Relaxed structures: Sn2Si3Ge5

One point defect at a time was put into Sn2Si3Ge5: Ge vacancy (site 5 of 5); Sn vacancy (site 1 of 2). The perfect cell has 30 atoms. Its lattice was held, and the atoms relaxed.

Sn2Si3Ge5 (Cm), relaxed in PBEsol (VASP):
{"group": "Cm", "cell": {"a": 7.057, "b": 4.075, "c": 16.863, "beta": 98.02}, "sites": [["Ge", "2a", 0.048, 0.5, 0.644], ["Ge", "2a", 0.1519, 0, 0.4558], ["Ge", "2a", 0.2564, 0.5, 0.2688], ["Ge", "2a", 0.3504, 0, 0.0513], ["Ge", "2a", 0.444, 0.5, 0.832], ["Si", "2a", 0.096, 0.5, 0.7881], ["Si", "2a", 0.2, 0, 0.5999], ["Si", "2a", 0.3039, 0.5, 0.4116], ["Sn", "2a", 0.4028, 0, 0.2079], ["Sn", "2a", 0.4967, 0.5, 0.9903]]}

A neutral Ge vacancy (site 5 of 5) in Sn2Si3Ge5 (Cm), 30-atom cell, relaxed in PBEsol (VASP):
29
Lattice="0 7.0574 0 6.1119 -3.5287 0 -2.0373 -1.1762 -16.6986" pbc="T T T"
Sn 2.039 -1.175 -14.369
Ge 0.002 2.352 -14.111
Ge 4.075 2.355 -14.111
Si 4.158 -2.397 -13.365
Si 2.04 1.271 -13.365
Si -0.081 4.658 -13.368
Ge 4.065 -2.344 -10.925
Ge 2.04 1.163 -10.925
Ge 0.01 4.711 -10.925
Si -0.003 0.002 -10.157
Si 2.038 3.525 -10.157
Si 4.079 0.003 -10.141
Ge -0.003 0 -7.72
Ge 4.075 0 -7.69
Ge 2.036 3.526 -7.72
Si 2.023 -1.185 -6.93
Si 0.012 2.345 -6.927
Si 4.074 2.366 -6.927
Ge 2.043 -1.173 -4.517
Ge 4.075 2.341 -4.513
Ge -0.01 2.358 -4.513
Sn 4.073 -2.339 -3.354
Sn 2.048 1.169 -3.354
Sn -0.01 4.699 -3.349
Ge 4.073 -1.728 -0.697
Ge 2.577 0.862 -0.697
Ge 5.567 0.862 -0.691
Sn 0.001 0.001 -0.099
Sn 2.038 3.529 -0.099

A neutral Sn vacancy (site 1 of 2) in Sn2Si3Ge5 (Cm), 30-atom cell, relaxed in PBEsol (VASP):
29
Lattice="0 7.0574 0 6.1119 -3.5287 0 -2.0373 -1.1762 -16.6986" pbc="T T T"
Ge 3.683 2.59 -16.601
Ge 4.017 2.387 -14.084
Ge 1.989 -1.172 -14.04
Ge -0.03 2.394 -14.04
Si 4.028 -2.328 -13.281
Si 1.992 1.204 -13.29
Si -0.053 4.737 -13.281
Ge 4.009 -2.308 -10.834
Ge 1.963 1.204 -10.846
Ge -0.085 4.753 -10.839
Si -0.075 0.043 -10.055
Si 3.998 0.046 -10.062
Si 1.953 3.565 -10.085
Ge -0.103 0.055 -7.615
Ge 3.974 0.061 -7.625
Ge 1.926 3.576 -7.64
Si 1.945 -1.131 -6.867
Si -0.121 2.405 -6.83
Si 3.962 2.424 -6.838
Ge 2.028 -1.182 -4.465
Ge -0.246 2.381 -4.406
Ge 3.916 2.538 -4.416
Sn 1.881 1.213 -3.406
Sn -0.122 4.813 -3.408
Sn 3.922 -2.278 -2.941
Ge 1.866 1.116 -0.738
Ge -0.052 4.892 -0.741
Sn 4.068 -0.432 -0.054
Sn 2.381 3.751 -0.062
